Computed properties of In5GaP6 (Cm)

This crystal was built from InAs (F-43m) by replacing 16.7% of the In by Ga in an ordered pattern, then replacing As by P.

Method
We optimised the atoms and lattice with plane-wave PBE, keeping the symmetry. We then ran r2SCAN on the result. For comparison we relaxed it with the machine-learned potential PET-MAD-S 1.6.

Computing times, on virtual CPUs of a shared Intel Xeon (Granite Rapids) server
Method | k-points | One run
PBE | 4×4×4 | 2.1 min on 1 CPU
r2SCAN | 4×4×4 | 73 s on 1 CPU
PET-MAD-S 1.6 | n/a | under 1 s on 1 CPU
One run is the wall time to compute the 12-atom cell from scratch, at fixed geometry with those k-points, plus any analysis of its bands, orbitals and charges, which differs between methods.

The formation energy's elemental references include orthorhombic P.

Structure
The crystal is monoclinic (Cm). Its primitive cell in extended XYZ format, in Å:
12
Lattice="-2.9415 -5.8795 -2.9415 2.942 -5.8799 2.942 -2.9419 -2.94 5.8839" pbc="T T T"
P -2.868 -5.79 -2.868
P -0.016 -2.957 2.95
P 0.008 -5.897 5.868
P -3.019 -5.942 3.026
P -0.071 -5.811 -0.071
P 0.084 -8.882 2.865
Ga -1.468 -4.402 -1.468
In -1.477 -7.348 1.476
In -1.466 -10.288 4.407
In -1.502 -4.412 4.444
In 1.47 -4.415 1.47
In 1.502 -7.352 4.382

Properties
Property | PBE | PET-MAD-S 1.6 | r2SCAN
Band gap (eV) | 0.53 | n/a | 0.97
Formation energy (eV/atom) | −0.265 | −0.388 | n/a
Volume per atom (Å³) | 25.44 | 24.74 | n/a
Bulk modulus (GPa) | n/a | 66 | n/a
Harmonic-mean electron mass (m_e) | 0.045 | n/a | 0.072
Harmonic-mean hole mass (m_e) | 0.11 | n/a | 0.16

In PBE the gap is direct; the valence edge is mainly P p; the conduction edge is mainly In s and P s. The tight-binding model GFN1-xTB has no result, as it failed a test of convergence.

Stability
At 0 K, PET-MAD-S 1.6 finds no imaginary vibration at the zone centre.